Relaxed structures: Be2Hf

In Be2Hf, a fraction x of the Hf atoms was replaced by Zr. Every composition used one cell of 12 atoms with 4 of these sites, and the atoms and the lattice relaxed.

Be2Hf (Cmmm), relaxed in r2SCAN:
{"group": "Cmmm", "cell": {"a": 3.776, "b": 6.54, "c": 3.173}, "sites": [["Be", "4j", 0, 0.3334, 0.5], ["Hf", "2a", 0, 0, 0]]}

Be2Hf (Cmmm), relaxed in PBEsol:
{"group": "Cmmm", "cell": {"a": 3.759, "b": 6.508, "c": 3.147}, "sites": [["Be", "4j", 0, 0.3334, 0.5], ["Hf", "2a", 0, 0, 0]]}

Be2Hf (started in Cmmm), relaxed in HSE06:
{"group": "P6/mmm", "cell": {"a": 3.784, "c": 3.169}, "sites": [["Be", "2d", "1/3", "2/3", 0.5], ["Hf", "1a", 0, 0, 0]]}

Be8Hf3Zr (Fmmm), relaxed in PBEsol:
{"group": "Fmmm", "cell": {"a": 6.324, "b": 7.537, "c": 13.043}, "sites": [["Be", "16j", 0.25, 0.25, 0.0838], ["Be", "16n", 0.2443, 0, 0.3329], ["Hf", "4b", 0, 0, 0.5], ["Hf", "8c", 0, 0.25, 0.25], ["Zr", "4a", 0, 0, 0]]}

Be8Hf3Zr (Fmmm), relaxed in HSE06:
{"group": "Fmmm", "cell": {"a": 6.365, "b": 7.584, "c": 13.134}, "sites": [["Be", "16j", 0.25, 0.25, 0.0836], ["Be", "16n", 0.2453, 0, 0.333], ["Hf", "4b", 0, 0, 0.5], ["Hf", "8c", 0, 0.25, 0.25], ["Zr", "4a", 0, 0, 0]]}

Be4HfZr (C2/m), relaxed in r2SCAN:
{"group": "C2/m", "cell": {"a": 7.593, "b": 6.42, "c": 3.793, "beta": 119.95}, "sites": [["Be", "8j", 0.1667, 0.2446, 0.6666], ["Hf", "2a", 0, 0, 0], ["Zr", "2b", 0, 0.5, 0]]}

Be4HfZr (C2/m), relaxed in PBEsol:
{"group": "C2/m", "cell": {"a": 7.553, "b": 6.355, "c": 3.772, "beta": 119.93}, "sites": [["Be", "8j", 0.1667, 0.2438, 0.6667], ["Hf", "2a", 0, 0, 0], ["Zr", "2b", 0, 0.5, 0]]}

Be4HfZr (C2/m), relaxed in HSE06:
{"group": "C2/m", "cell": {"a": 7.599, "b": 6.391, "c": 3.797, "beta": 119.96}, "sites": [["Be", "8j", 0.1668, 0.2443, 0.6667], ["Hf", "2a", 0, 0, 0], ["Zr", "2b", 0, 0.5, 0]]}

Be8HfZr3 (Fmmm), relaxed in PBEsol:
{"group": "Fmmm", "cell": {"a": 6.391, "b": 7.571, "c": 13.098}, "sites": [["Be", "16j", 0.25, 0.25, 0.0829], ["Be", "16n", 0.2442, 0, 0.3337], ["Hf", "4b", 0, 0, 0.5], ["Zr", "4a", 0, 0, 0], ["Zr", "8c", 0, 0.25, 0.25]]}

Be8HfZr3 (Fmmm), relaxed in HSE06:
{"group": "Fmmm", "cell": {"a": 6.422, "b": 7.611, "c": 13.178}, "sites": [["Be", "16j", 0.25, 0.25, 0.083], ["Be", "16n", 0.2455, 0, 0.3336], ["Hf", "4b", 0, 0, 0.5], ["Zr", "4a", 0, 0, 0], ["Zr", "8c", 0, 0.25, 0.25]]}

Be2Zr (Cmmm), relaxed in r2SCAN:
{"group": "Cmmm", "cell": {"a": 3.815, "b": 6.606, "c": 3.25}, "sites": [["Be", "4j", 0, 0.3334, 0.5], ["Zr", "2a", 0, 0, 0]]}

Be2Zr (Cmmm), relaxed in PBEsol:
{"group": "Cmmm", "cell": {"a": 3.792, "b": 6.563, "c": 3.214}, "sites": [["Be", "4j", 0, 0.3333, 0.5], ["Zr", "2a", 0, 0, 0]]}

Be2Zr (Cmmm), relaxed in HSE06:
{"group": "Cmmm", "cell": {"a": 3.812, "b": 6.6, "c": 3.225}, "sites": [["Be", "4j", 0, 0.3334, 0.5], ["Zr", "2a", 0, 0, 0]]}
